Relaxed structures: Mg6LaSc

One point defect at a time was put into Mg6LaSc: Mg vacancy (next to 2 La, 10 Mg and 2 Sc); Sc-on-Mg antisite (next to 2 La, 10 Mg and 2 Sc); Sc-on-La antisite. The perfect cell has 32 atoms. Its lattice was held, and the atoms relaxed.

Mg6LaSc (P4/mmm), relaxed in r2SCAN+D3(BJ):
{"group": "P4/mmm", "cell": {"a": 5.119, "c": 7.303}, "sites": [["La", "1a", 0, 0, 0], ["Mg", "1b", 0, 0, 0.5], ["Mg", "1c", 0.5, 0.5, 0], ["Mg", "4i", 0, 0.5, 0.2684], ["Sc", "1d", 0.5, 0.5, 0.5]]}

A neutral Mg vacancy (next to 2 La, 10 Mg and 2 Sc) in Mg6LaSc (P4/mmm), 32-atom cell, relaxed in r2SCAN:
{"group": "Imm2", "cell": {"a": 10.31, "b": 10.31, "c": 14.776}, "sites": [["La", "4c", 0.2276, 0, 0.2618], ["La", "4c", 0.2443, 0.5, 0.248], ["Mg", "2a", 0, 0, 0.1127], ["Mg", "2a", 0, 0, 0.6227], ["Mg", "2a", 0, 0, 0.8845], ["Mg", "2b", 0, 0.5, 0.1148], ["Mg", "2b", 0, 0.5, 0.3914], ["Mg", "2b", 0, 0.5, 0.6154], ["Mg", "2b", 0, 0.5, 0.8829], ["Mg", "4c", 0.247, 0, 0.0012], ["Mg", "4c", 0.2471, 0, 0.4997], ["Mg", "4d", 0, 0.252, 0.7525], ["Mg", "4d", 0, 0.2559, 0.2469], ["Mg", "8e", 0.2392, 0.2547, 0.615], ["Mg", "8e", 0.2405, 0.2437, 0.885], ["Sc", "4d", 0, 0.2162, 0.4789], ["Sc", "4d", 0, 0.2547, 0.0068]]}

A neutral Mg vacancy (next to 2 La, 10 Mg and 2 Sc) in Mg6LaSc (P4/mmm), 32-atom cell, relaxed in PBEsol:
{"group": "Imm2", "cell": {"a": 10.234, "b": 10.234, "c": 14.637}, "sites": [["La", "4c", 0.2297, 0, 0.2604], ["La", "4c", 0.2449, 0.5, 0.2481], ["Mg", "2a", 0, 0, 0.1128], ["Mg", "2a", 0, 0, 0.6227], ["Mg", "2a", 0, 0, 0.8835], ["Mg", "2b", 0, 0.5, 0.1145], ["Mg", "2b", 0, 0.5, 0.3896], ["Mg", "2b", 0, 0.5, 0.6168], ["Mg", "2b", 0, 0.5, 0.8823], ["Mg", "4c", 0.2448, 0, 0.4987], ["Mg", "4c", 0.2479, 0, 0.0011], ["Mg", "4d", 0, 0.2518, 0.752], ["Mg", "4d", 0, 0.2546, 0.2482], ["Mg", "8e", 0.2417, 0.2539, 0.6159], ["Mg", "8e", 0.242, 0.2441, 0.8842], ["Sc", "4d", 0, 0.2226, 0.483], ["Sc", "4d", 0, 0.2538, 0.0052]]}

A neutral Mg vacancy (next to 2 La, 10 Mg and 2 Sc) in Mg6LaSc (P4/mmm), 32-atom cell, relaxed in r2SCAN+D3(BJ):
{"group": "Imm2", "cell": {"a": 10.238, "b": 10.238, "c": 14.607}, "sites": [["La", "4c", 0.2277, 0, 0.2615], ["La", "4c", 0.2446, 0.5, 0.2478], ["Mg", "2a", 0, 0, 0.1122], ["Mg", "2a", 0, 0, 0.6228], ["Mg", "2a", 0, 0, 0.8841], ["Mg", "2b", 0, 0.5, 0.1148], ["Mg", "2b", 0, 0.5, 0.3904], ["Mg", "2b", 0, 0.5, 0.6164], ["Mg", "2b", 0, 0.5, 0.8819], ["Mg", "4c", 0.2466, 0, 0.4995], ["Mg", "4c", 0.248, 0, 0.0012], ["Mg", "4d", 0, 0.252, 0.7519], ["Mg", "4d", 0, 0.2555, 0.2473], ["Mg", "8e", 0.2406, 0.2546, 0.6156], ["Mg", "8e", 0.2413, 0.2436, 0.8845], ["Sc", "4d", 0, 0.2202, 0.4815], ["Sc", "4d", 0, 0.2548, 0.0059]]}

A neutral Sc-on-Mg antisite (next to 2 La, 10 Mg and 2 Sc) in Mg6LaSc (P4/mmm), 32-atom cell, relaxed in r2SCAN:
32
Lattice="0 10.3101 0 -10.3101 0 0 5.155 5.155 7.3879" pbc="T T T"
La 0 0.017 0.009
La 0 5.138 0.009
La -5.155 5.166 0.011
Mg -7.728 7.733 0.014
Mg -2.582 7.733 0.014
La -5.155 10.299 0.011
Sc 0 2.578 1.905
Mg -5.155 2.578 1.996
Mg -7.765 5.129 1.995
Mg -2.545 5.129 1.995
Mg -5.155 7.733 1.985
Mg 0 7.733 2.005
Mg -7.765 10.336 1.995
Mg -2.545 10.336 1.995
Sc -7.734 2.578 3.686
Sc -2.576 2.578 3.686
Mg -5.155 5.167 3.695
Mg 0 5.156 3.7
Sc -7.713 7.733 3.694
Sc -2.597 7.733 3.694
Mg -5.155 10.298 3.695
Mg 0 10.309 3.7
Mg -2.579 5.155 5.402
Mg 2.579 5.155 5.402
Mg -5.155 7.733 5.448
Mg 0 7.733 5.392
Mg -2.579 10.31 5.402
Mg 2.579 10.31 5.402
Mg -5.155 12.888 5.404
Mg 0 12.888 5.352
Mg -2.555 7.733 7.369
Mg 2.555 7.733 7.369

A neutral Sc-on-Mg antisite (next to 2 La, 10 Mg and 2 Sc) in Mg6LaSc (P4/mmm), 32-atom cell, relaxed in PBEsol:
32
Lattice="0 10.2343 0 -10.2343 0 0 5.1172 5.1172 7.3185" pbc="T T T"
La 0 0.023 0.015
La -5.117 5.125 0.008
La 0 5.094 0.015
Mg -7.67 7.676 0.016
Mg -2.564 7.676 0.016
La -5.117 10.226 0.008
Sc 0 2.559 1.878
Mg -5.117 2.559 1.969
Mg -7.704 5.093 1.966
Mg -2.531 5.093 1.966
Mg -5.117 7.676 1.958
Mg 0 7.676 1.976
Mg -7.704 10.258 1.966
Mg -2.531 10.258 1.966
Sc -7.686 2.559 3.643
Sc -2.548 2.559 3.643
Mg -5.117 5.13 3.66
Mg 0 5.113 3.662
Sc -7.659 7.676 3.662
Sc -2.575 7.676 3.662
Mg -5.117 10.221 3.66
Mg 0 10.239 3.662
Mg 0 7.676 5.347
Mg 0 12.793 5.314
Mg -2.562 5.115 5.361
Mg 2.562 5.115 5.361
Mg -5.117 7.676 5.402
Mg -2.562 10.237 5.361
Mg 2.562 10.237 5.361
Mg -5.117 12.793 5.365
Mg -2.538 7.676 7.305
Mg 2.538 7.676 7.305

A neutral Sc-on-Mg antisite (next to 2 La, 10 Mg and 2 Sc) in Mg6LaSc (P4/mmm), 32-atom cell, relaxed in r2SCAN+D3(BJ):
32
Lattice="0 10.2385 0 -10.2385 0 0 5.1192 5.1192 7.3034" pbc="T T T"
La 0 0.024 0.014
La -5.119 5.128 0.01
La 0 5.096 0.014
Mg -7.675 7.679 0.015
Mg -2.563 7.679 0.015
La -5.119 10.229 0.01
Sc 0 2.56 1.87
Mg -5.119 2.56 1.971
Mg -7.708 5.096 1.967
Mg -2.53 5.096 1.967
Mg -5.119 7.679 1.958
Mg 0 7.679 1.974
Mg -7.708 10.262 1.967
Mg -2.53 10.262 1.967
Sc -7.685 2.56 3.64
Sc -2.554 2.56 3.64
Mg -5.119 5.13 3.654
Mg 0 5.121 3.659
Sc -7.662 7.679 3.653
Sc -2.576 7.679 3.653
Mg -5.119 10.228 3.654
Mg 0 10.237 3.659
Mg -2.562 5.116 5.346
Mg 2.562 5.116 5.346
Mg 0 7.679 5.334
Mg -2.562 10.241 5.346
Mg 2.562 10.241 5.346
Mg -5.119 12.798 5.348
Mg 0 12.798 5.301
Mg -5.119 7.679 5.388
Mg -2.531 7.679 7.282
Mg 2.531 7.679 7.282

A neutral Sc-on-La antisite in Mg6LaSc (P4/mmm), 32-atom cell, relaxed in r2SCAN:
{"group": "I4/mmm", "cell": {"a": 10.31, "c": 14.776}, "sites": [["La", "2b", 0, 0, 0.5], ["La", "4c", 0, 0.5, 0], ["Mg", "4d", 0, 0.5, 0.25], ["Mg", "4e", 0, 0, 0.2494], ["Mg", "8h", 0.2482, 0.2482, 0], ["Mg", "16n", 0, 0.2403, 0.1298], ["Mg", "16n", 0, 0.2501, 0.3653], ["Sc", "2a", 0, 0, 0], ["Sc", "8f", 0.25, 0.25, 0.25]]}

A neutral Sc-on-La antisite in Mg6LaSc (P4/mmm), 32-atom cell, relaxed in PBEsol:
{"group": "I4/mmm", "cell": {"a": 10.234, "c": 14.637}, "sites": [["La", "2b", 0, 0, 0.5], ["La", "4c", 0, 0.5, 0], ["Mg", "4d", 0, 0.5, 0.25], ["Mg", "4e", 0, 0, 0.2497], ["Mg", "8h", 0.2488, 0.2488, 0], ["Mg", "16n", 0, 0.2408, 0.1293], ["Mg", "16n", 0, 0.2502, 0.3659], ["Sc", "2a", 0, 0, 0], ["Sc", "8f", 0.25, 0.25, 0.25]]}

A neutral Sc-on-La antisite in Mg6LaSc (P4/mmm), 32-atom cell, relaxed in r2SCAN+D3(BJ):
{"group": "I4/mmm", "cell": {"a": 10.238, "c": 14.607}, "sites": [["La", "2b", 0, 0, 0.5], ["La", "4c", 0, 0.5, 0], ["Mg", "4d", 0, 0.5, 0.25], ["Mg", "4e", 0, 0, 0.2491], ["Mg", "8h", 0.2482, 0.2482, 0], ["Mg", "16n", 0, 0.2406, 0.1295], ["Mg", "16n", 0, 0.2501, 0.3656], ["Sc", "2a", 0, 0, 0], ["Sc", "8f", 0.25, 0.25, 0.25]]}
